Monoclinic Mg3Cd2Be2ZnS8 from first principles

Mg3Cd2Be2ZnS8 was derived from Mg3Cd2Zn3Se8 (Cmm2; itself made from CdZn3Se4 by substitution) by replacing Se by S, then replacing 66.7% of the Zn by Be in an ordered pattern.

r2SCAN: meta-GGA DFT (VASP), gave the structure
HSE06@PBE: hybrid DFT (GPAW), at the r2SCAN geometry
PBEsol: plane-wave DFT (VASP), relaxed for itself

Computing times, on virtual CPUs of a shared server
Method | k-points | One run
r2SCAN (VASP) | 5×5×2 | not given
r2SCAN (GPAW) | 5×5×2 | 20 min on 8 CPUs
PBEsol (VASP) | 5×5×2 | not given
TPSS (Quantum ESPRESSO) | 5×5×2 | not given
HSE06@PBE (GPAW) | 3×3×1 | 2.1 min on 4 CPUs
One run is the wall time to compute the 16-atom cell from scratch, at fixed geometry with those k-points, plus any analysis of its bands, orbitals and charges, which differs between methods.

The formation energy's elemental references include the S8 molecule.

The crystal is monoclinic (P2). Its primitive cell in extended XYZ format, in Å:
16
Lattice="-3.8322 -3.8392 0 -3.8881 3.8951 0 0 0 -11.0036" pbc="T T T"
Mg -1.916 -1.92 -8.373
Mg -1.944 1.948 -8.386
Mg -3.86 0.028 -5.343
Be -3.86 0.028 -0.156
Be -1.944 1.948 -2.623
Zn -1.916 -1.92 -2.623
S -1.989 0.009 -6.913
S -5.732 0.047 -6.913
S -3.89 1.721 -9.84
S -3.83 -1.665 -9.84
S -2.133 0.132 -1.443
S -5.587 -0.076 -1.443
S -3.749 1.941 -3.815
S -3.972 -1.885 -3.815
Cd 0 0 -0.119
Cd 0 0 -5.38

At 0 K, the machine-learned potential PET-OMat-S finds no imaginary vibration in a supercell of 64 atoms. Its r2SCAN energy of mixing from Mg3Cd2Zn3S8 and Mg3Cd2Be3S8 in the Cmm2 structure is −7 meV/atom.

Band gap (eV): r2SCAN gives 3.20, HSE06@PBE gives 3.65, PBEsol gives 2.56
Formation energy (eV/atom): r2SCAN gives −1.202, PBEsol gives −1.019
Volume per atom (Å³): r2SCAN gives 20.53, PBEsol gives 20.21
Harmonic-mean electron mass (m_e): r2SCAN gives 0.256, PBEsol gives 0.232

In r2SCAN the gap is direct; the valence edge is mainly S p; the conduction edge is mainly S s and Cd s.